Mg2AlTaO6 (Fm-3m)

The starting structure is that of Sr2AlTaO6 (Fm-3m), with Sr replaced by Mg.

The geometry is from PBEsol (VASP, 520 eV cutoff) under symmetry constraints. Single-point runs followed with the hybrid HSE06@PBE (GPAW). Values from the machine-learned potential MACE-MPA-0 follow a separate relaxation.

Computing times, on virtual CPUs of a shared server
Method | k-points | One run
PBEsol (VASP) | 6×6×6 | not given
r2SCAN (GPAW) | 6×6×6 | 4.8 min on 2 CPUs
HSE06@PBE (GPAW) | 3×3×3 | 97 s on 2 CPUs
MACE-MPA-0 | n/a | under 1 s on 1 CPU
One run is the wall time to compute the 10-atom cell from scratch, at fixed geometry with those k-points, plus any analysis of its bands, orbitals and charges, which differs between methods.

A machine-learned potential finds that this structure, once disturbed, distorts and gains at least 359 meV per atom.

The crystal is cubic (Fm-3m). Its primitive cell in JSON:
{"lattice_angstrom": [[0.0, 3.7869, 3.7869], [3.7869, 0.0, 3.7869], [3.7869, 3.7869, 0.0]], "species": ["O", "O", "O", "O", "O", "O", "Mg", "Mg", "Al", "Ta"], "fractional": [[0.7429, 0.2571, 0.2571], [0.2571, 0.7429, 0.7429], [0.2571, 0.7429, 0.2571], [0.7429, 0.2571, 0.7429], [0.2571, 0.2571, 0.7429], [0.7429, 0.7429, 0.2571], [0.25, 0.25, 0.25], [0.75, 0.75, 0.75], [0.5, 0.5, 0.5], [0.0, 0.0, 0.0]]}

Ta has 6 O at 1.95 Å; Al has 6 O at 1.84 Å.

Property | Method and value
Band gap (eV) | PBEsol gives 1.61, HSE06@PBE gives 3.21
Formation energy (eV/atom) | PBEsol gives −2.574
Volume per atom (Å³) | PBEsol gives 10.86, MACE-MPA-0 gives 11.13
Harmonic-mean electron mass (m_e) | PBEsol gives 0.309

In PBEsol the gap is direct; the valence edge is mainly O p; the conduction edge is mainly Mg s and O s.

At 0 K, MACE-MPA-0 finds it unstable, with imaginary vibration at the zone centre (down to 300i cm⁻¹).